Relaxed structures: Cd3Hg2Se5

In Cd3Hg2Se5, every Cd atom was replaced by Mg or Pb. Each began in the structure of Cd3Hg2Se5, and the atoms and the lattice relaxed within its symmetry.

Cd3Hg2Se5 (R3m), relaxed in LDA (VASP):
{"group": "R3m", "cell": {"a": 4.283, "c": 52.276}, "sites": [["Cd", "3a", 0, 0, 0.2001], ["Cd", "3a", 0, 0, 0.3998], ["Cd", "3a", 0, 0, 0.5996], ["Hg", "3a", 0, 0, 0.8002], ["Hg", "3a", 0, 0, 0], ["Se", "3a", 0, 0, 0.0503], ["Se", "3a", 0, 0, 0.2501], ["Se", "3a", 0, 0, 0.4498], ["Se", "3a", 0, 0, 0.6496], ["Se", "3a", 0, 0, 0.8506]]}

Cd3Hg2Se5 (R3m), relaxed in r2SCAN+rVV10 (our DFT code):
{"group": "R3m", "cell": {"a": 4.332, "c": 52.882}, "sites": [["Cd", "3a", 0, 0, 0.4003], ["Cd", "3a", 0, 0, 0.6002], ["Cd", "3a", 0, 0, 0.8], ["Hg", "3a", 0, 0, 0.1998], ["Hg", "3a", 0, 0, 0], ["Se", "3a", 0, 0, 0.1495], ["Se", "3a", 0, 0, 0.3503], ["Se", "3a", 0, 0, 0.5502], ["Se", "3a", 0, 0, 0.7499], ["Se", "3a", 0, 0, 0.9497]]}

Cd3Hg2Se5 (R3m), relaxed in optB88-vdW (CP2K):
{"group": "R3m", "cell": {"a": 4.421, "c": 53.994}, "sites": [["Cd", "3a", 0, 0, 0.2001], ["Cd", "3a", 0, 0, 0.3998], ["Cd", "3a", 0, 0, 0.5995], ["Hg", "3a", 0, 0, 0], ["Hg", "3a", 0, 0, 0.8003], ["Se", "3a", 0, 0, 0.0505], ["Se", "3a", 0, 0, 0.2501], ["Se", "3a", 0, 0, 0.4496], ["Se", "3a", 0, 0, 0.6494], ["Se", "3a", 0, 0, 0.8508]]}

Mg3Hg2Se5 (R3m), relaxed in r2SCAN (our DFT code):
{"group": "R3m", "cell": {"a": 4.284, "c": 52.034}, "sites": [["Hg", "3a", 0, 0, 0.199], ["Hg", "3a", 0, 0, 0.9998], ["Mg", "3a", 0, 0, 0.4014], ["Mg", "3a", 0, 0, 0.6007], ["Mg", "3a", 0, 0, 0.7997], ["Se", "3a", 0, 0, 0.1477], ["Se", "3a", 0, 0, 0.3519], ["Se", "3a", 0, 0, 0.5511], ["Se", "3a", 0, 0, 0.75], ["Se", "3a", 0, 0, 0.9485]]}

Mg3Hg2Se5 (R3m), relaxed in PBEsol (our DFT code):
{"group": "R3m", "cell": {"a": 4.272, "c": 51.654}, "sites": [["Hg", "3a", 0, 0, 0.1993], ["Hg", "3a", 0, 0, 0.9999], ["Mg", "3a", 0, 0, 0.4013], ["Mg", "3a", 0, 0, 0.6008], ["Mg", "3a", 0, 0, 0.7999], ["Se", "3a", 0, 0, 0.148], ["Se", "3a", 0, 0, 0.3515], ["Se", "3a", 0, 0, 0.5508], ["Se", "3a", 0, 0, 0.7499], ["Se", "3a", 0, 0, 0.9486]]}

Mg3Hg2Se5 (R3m), relaxed in LDA (VASP):
{"group": "R3m", "cell": {"a": 4.236, "c": 51.156}, "sites": [["Hg", "3a", 0, 0, 0.1992], ["Hg", "3a", 0, 0, 0.9999], ["Mg", "3a", 0, 0, 0.4014], ["Mg", "3a", 0, 0, 0.6009], ["Mg", "3a", 0, 0, 0.7999], ["Se", "3a", 0, 0, 0.1478], ["Se", "3a", 0, 0, 0.3516], ["Se", "3a", 0, 0, 0.5509], ["Se", "3a", 0, 0, 0.7499], ["Se", "3a", 0, 0, 0.9485]]}

Mg3Hg2Se5 (R3m), relaxed in r2SCAN+rVV10 (our DFT code):
{"group": "R3m", "cell": {"a": 4.265, "c": 51.796}, "sites": [["Hg", "3a", 0, 0, 0.0002], ["Hg", "3a", 0, 0, 0.801], ["Mg", "3a", 0, 0, 0.2003], ["Mg", "3a", 0, 0, 0.3992], ["Mg", "3a", 0, 0, 0.5986], ["Se", "3a", 0, 0, 0.0515], ["Se", "3a", 0, 0, 0.25], ["Se", "3a", 0, 0, 0.4488], ["Se", "3a", 0, 0, 0.6481], ["Se", "3a", 0, 0, 0.8523]]}

Pb3Hg2Se5 (R3m), unstable to distortion according to a learned potential, relaxed in PBEsol (our DFT code):
{"group": "R3m", "cell": {"a": 4.345, "c": 62.554}, "sites": [["Hg", "3a", 0, 0, 0.0018], ["Hg", "3a", 0, 0, 0.7988], ["Pb", "3a", 0, 0, 0.1982], ["Pb", "3a", 0, 0, 0.4013], ["Pb", "3a", 0, 0, 0.6045], ["Se", "3a", 0, 0, 0.0458], ["Se", "3a", 0, 0, 0.2485], ["Se", "3a", 0, 0, 0.4527], ["Se", "3a", 0, 0, 0.6557], ["Se", "3a", 0, 0, 0.8428]]}

Pb3Hg2Se5 (R3m), unstable to distortion according to a learned potential, relaxed in LDA (VASP):
{"group": "R3m", "cell": {"a": 4.3, "c": 61.953}, "sites": [["Hg", "3a", 0, 0, 0.0019], ["Hg", "3a", 0, 0, 0.799], ["Pb", "3a", 0, 0, 0.1985], ["Pb", "3a", 0, 0, 0.4014], ["Pb", "3a", 0, 0, 0.6047], ["Se", "3a", 0, 0, 0.0457], ["Se", "3a", 0, 0, 0.2483], ["Se", "3a", 0, 0, 0.4525], ["Se", "3a", 0, 0, 0.6554], ["Se", "3a", 0, 0, 0.8427]]}

Pb3Hg2Se5 (R3m), unstable to distortion according to a learned potential, relaxed in r2SCAN+rVV10 (our DFT code):
{"group": "R3m", "cell": {"a": 4.325, "c": 63.546}, "sites": [["Hg", "3a", 0, 0, 0.2011], ["Hg", "3a", 0, 0, 0.998], ["Pb", "3a", 0, 0, 0.3954], ["Pb", "3a", 0, 0, 0.5988], ["Pb", "3a", 0, 0, 0.8019], ["Se", "3a", 0, 0, 0.1574], ["Se", "3a", 0, 0, 0.3443], ["Se", "3a", 0, 0, 0.5474], ["Se", "3a", 0, 0, 0.7514], ["Se", "3a", 0, 0, 0.9543]]}

Pb3Hg2Se5 (R3m), unstable to distortion according to a learned potential, relaxed in optB88-vdW (CP2K):
{"group": "R3m", "cell": {"a": 4.45, "c": 64.31}, "sites": [["Hg", "3a", 0, 0, 0.2011], ["Hg", "3a", 0, 0, 0.9981], ["Pb", "3a", 0, 0, 0.3956], ["Pb", "3a", 0, 0, 0.5988], ["Pb", "3a", 0, 0, 0.8018], ["Se", "3a", 0, 0, 0.157], ["Se", "3a", 0, 0, 0.3446], ["Se", "3a", 0, 0, 0.5476], ["Se", "3a", 0, 0, 0.7514], ["Se", "3a", 0, 0, 0.954]]}

Mg3Hg2Se5 (R3m), held on the lattice of Cd3Hg2Se5, relaxed in r2SCAN (our DFT code):
{"group": "R3m", "cell": {"a": 4.355, "c": 53.188}, "sites": [["Hg", "3a", 0, 0, 0.0002], ["Hg", "3a", 0, 0, 0.8009], ["Mg", "3a", 0, 0, 0.2003], ["Mg", "3a", 0, 0, 0.3994], ["Mg", "3a", 0, 0, 0.5988], ["Se", "3a", 0, 0, 0.0513], ["Se", "3a", 0, 0, 0.2499], ["Se", "3a", 0, 0, 0.449], ["Se", "3a", 0, 0, 0.6483], ["Se", "3a", 0, 0, 0.852]]}

Mg3Hg2Se5 (R3m), held on the lattice of Cd3Hg2Se5, relaxed in PBEsol (our DFT code):
{"group": "R3m", "cell": {"a": 4.321, "c": 52.735}, "sites": [["Hg", "3a", 0, 0, 0.1993], ["Hg", "3a", 0, 0, 0.9998], ["Mg", "3a", 0, 0, 0.4011], ["Mg", "3a", 0, 0, 0.6006], ["Mg", "3a", 0, 0, 0.7998], ["Se", "3a", 0, 0, 0.1483], ["Se", "3a", 0, 0, 0.3513], ["Se", "3a", 0, 0, 0.5508], ["Se", "3a", 0, 0, 0.7501], ["Se", "3a", 0, 0, 0.9489]]}

Mg3Hg2Se5 (R3m), held on the lattice of Cd3Hg2Se5, relaxed in LDA (VASP):
{"group": "R3m", "cell": {"a": 4.282, "c": 52.271}, "sites": [["Hg", "3a", 0, 0, 0.0002], ["Hg", "3a", 0, 0, 0.8008], ["Mg", "3a", 0, 0, 0.2002], ["Mg", "3a", 0, 0, 0.3994], ["Mg", "3a", 0, 0, 0.5989], ["Se", "3a", 0, 0, 0.0512], ["Se", "3a", 0, 0, 0.2499], ["Se", "3a", 0, 0, 0.4491], ["Se", "3a", 0, 0, 0.6485], ["Se", "3a", 0, 0, 0.8518]]}

Mg3Hg2Se5 (R3m), held on the lattice of Cd3Hg2Se5, relaxed in r2SCAN+rVV10 (our DFT code):
{"group": "R3m", "cell": {"a": 4.332, "c": 52.882}, "sites": [["Hg", "3a", 0, 0, 0.0002], ["Hg", "3a", 0, 0, 0.8009], ["Mg", "3a", 0, 0, 0.2003], ["Mg", "3a", 0, 0, 0.3994], ["Mg", "3a", 0, 0, 0.5988], ["Se", "3a", 0, 0, 0.0513], ["Se", "3a", 0, 0, 0.2499], ["Se", "3a", 0, 0, 0.4489], ["Se", "3a", 0, 0, 0.6483], ["Se", "3a", 0, 0, 0.852]]}
